Relaxed structures: RbInTe2

Films of RbInTe2 with (101) faces were cut to different thicknesses. Each has the bulk's composition, and bare surfaces. The in-plane lattice was held at the bulk's, and all atoms relaxed.

RbInTe2 (I4/mcm), relaxed in r2SCAN (VASP):
{"group": "I4/mcm", "cell": {"a": 8.963, "c": 7.461}, "sites": [["In", "4b", 0, 0.5, 0.25], ["Rb", "4a", 0, 0, 0.25], ["Te", "8h", 0.1686, 0.3314, 0]]}

RbInTe2 (I4/mcm), relaxed in PBEsol (GPAW):
{"group": "I4/mcm", "cell": {"a": 8.751, "c": 7.335}, "sites": [["In", "4b", 0, 0.5, 0.25], ["Rb", "4a", 0, 0, 0.25], ["Te", "8h", 0.1731, 0.3269, 0]]}

The (101) surface of RbInTe2 (I4/mcm), 5.6 Å film, relaxed in r2SCAN (VASP):
8
Lattice="7.3533 0.0109 0 -1.902 7.1031 0 0 0 16.6832" pbc="T T F"
Te 2.867 5.542 6.397
Rb -0.782 6.574 6.456
Te 6.546 2.686 7.487
In 4.082 3.802 8.256
In 5.191 0.384 8.428
Te 2.726 1.5 9.196
Rb 0.799 4.705 10.227
Te 4.503 5.748 10.286

The (101) surface of RbInTe2 (I4/mcm), 5.6 Å film, relaxed in PBEsol (GPAW):
8
Lattice="7.1933 0.0006 0 -1.8704 6.9459 0 0 0 16.6832" pbc="T T F"
Te 2.826 5.433 6.372
Rb -0.764 6.384 6.414
Te -0.705 2.641 7.567
In 3.989 3.708 8.242
In 5.075 0.371 8.441
Te 2.576 1.438 9.116
Rb 0.765 4.64 10.27
Te 4.368 5.592 10.311

The (101) surface of RbInTe2 (I4/mcm), 8.5 Å film, relaxed in r2SCAN (VASP):
12
Lattice="7.3533 0.0109 0 -1.902 7.1031 0 0 0 19.5005" pbc="T T F"
Te 2.621 5.366 6.244
Rb -1.155 6.415 6.524
Te 6.436 2.578 7.403
In 3.755 3.293 7.405
Te 2.734 1.569 9.355
In 5.524 1.274 9.75
Rb 0.968 4.913 9.75
Te 4.633 5.759 10.146
In 0.581 0.079 12.096
Te 6.547 2.493 12.098
Rb 2.97 3.254 12.976
Te 0.976 6.627 13.257

The (101) surface of RbInTe2 (I4/mcm), 8.5 Å film, relaxed in PBEsol (GPAW):
12
Lattice="7.1933 0.0006 0 -1.8704 6.9459 0 0 0 19.5005" pbc="T T F"
Te 2.557 5.361 6.371
Rb -1.11 6.269 6.577
Te 6.312 2.49 7.441
In 3.657 3.246 7.477
Te 2.587 1.501 9.369
In 5.359 1.181 9.75
Rb 0.925 4.781 9.75
Te 4.518 5.534 10.132
In 0.603 0.074 12.024
Te 6.375 2.442 12.06
Rb 2.891 3.203 12.924
Te 1.06 6.507 13.13

The (101) surface of RbInTe2 (I4/mcm), 11.3 Å film, relaxed in r2SCAN (VASP):
16
Lattice="7.3533 0.0109 0 -1.902 7.1031 0 0 0 22.3178" pbc="T T F"
Te 2.713 5.446 6.211
Rb -1.077 6.523 6.473
Te 6.524 2.674 7.388
In 3.845 3.396 7.415
Te 2.8 1.618 9.284
In 5.613 1.342 9.719
Rb 0.971 5.002 9.653
Te 4.683 5.839 10.166
Te 6.508 2.522 12.152
In -1.776 7.009 12.599
Rb 2.866 3.348 12.665
Te 1.037 6.733 13.034
In -0.007 4.954 14.903
Te 4.667 5.688 14.93
Rb 4.915 1.828 15.845
Te 1.125 2.905 16.107

The (101) surface of RbInTe2 (I4/mcm), 11.3 Å film, relaxed in PBEsol (GPAW):
16
Lattice="7.1933 0.0006 0 -1.8704 6.9459 0 0 0 22.3178" pbc="T T F"
Te 2.66 5.506 6.374
Rb -1.013 6.441 6.534
Te 6.422 2.655 7.44
In 3.773 3.432 7.538
Te 2.67 1.599 9.304
In 5.47 1.31 9.723
Rb 0.938 4.921 9.705
Te 4.582 5.672 10.162
Te 6.354 2.486 12.156
Rb 2.804 3.237 12.613
In -1.727 6.848 12.595
Te 1.072 6.559 13.014
In -0.03 4.725 14.78
Te 4.514 5.503 14.878
Rb 4.755 1.717 15.784
Te 1.082 2.651 15.944
